Cubic SnCo2O4 from first principles

This crystal was modelled from CuMn2O4 (I41/amd) by replacing Cu by Sn, then replacing Mn by Co.

Structure relaxed by PBEsol in the program VASP. Also run on that structure: r2SCAN+rVV10 (VASP). Relaxed separately: the machine-learned potential PET-OMat-S.

Computing times, on virtual CPUs of a shared server
Method | k-points | One run
PBEsol (VASP) | 7×7×7 | 4.2 min on 2 CPUs
r2SCAN+rVV10 (VASP) | 7×7×7 | 7 min on 8 CPUs
PET-OMat-S | n/a | under 1 s on 1 CPU
One run is the wall time to compute the 14-atom cell from scratch, at fixed geometry with those k-points, plus any analysis of its bands, orbitals and charges, which differs between methods.

The density of states is a broadened average over interpolated bands, and can be 20% or more from the value at the Fermi level itself. PBEsol often misses the gap of magnetic compounds like this one. Bulk SnCo2O4 was computed with parallel spins. At its relaxed geometry under PBEsol, one antiparallel start ends about 85 meV per magnetic atom higher, and no other order was tried.

{"space_group": "Fd-3m (No. 227, origin choice 1)", "abc_angstrom": [8.553, 8.553, 8.553], "angles": [90, 90, 90], "sites": [["O", "32e", 0.135, 0.135, 0.365], ["Co", "16c", 0.125, 0.125, 0.125], ["Sn", "8b", 0, 0, 0.5]]}

At 0 K, PET-OMat-S finds no imaginary vibration at the zone centre.

Property | Method and value
Formation energy (eV/atom) | PBEsol gives −1.047
Spin moment per atom (μB) | PBEsol gives 0.86, r2SCAN+rVV10 gives 0.86
Volume per atom (Å³) | PBEsol gives 11.17, PET-OMat-S gives 11.86
Bulk modulus (GPa) | PET-OMat-S gives 157
Density of states within 0.4 eV of E_F (states/eV per atom) | PBEsol gives 0.81, r2SCAN+rVV10 gives 0.57

It has no band gap in PBEsol, and the states at the Fermi level are mainly Co d.

The measured lattice constant a is 8.66 Å (Nayak et al., 2015), while PBEsol gives 8.553 Å. The measured ordered moment of Co is 2.04 μB at 2 K (Thota et al., 2017; it includes the orbital moment), while PBEsol gives 2.57 μB.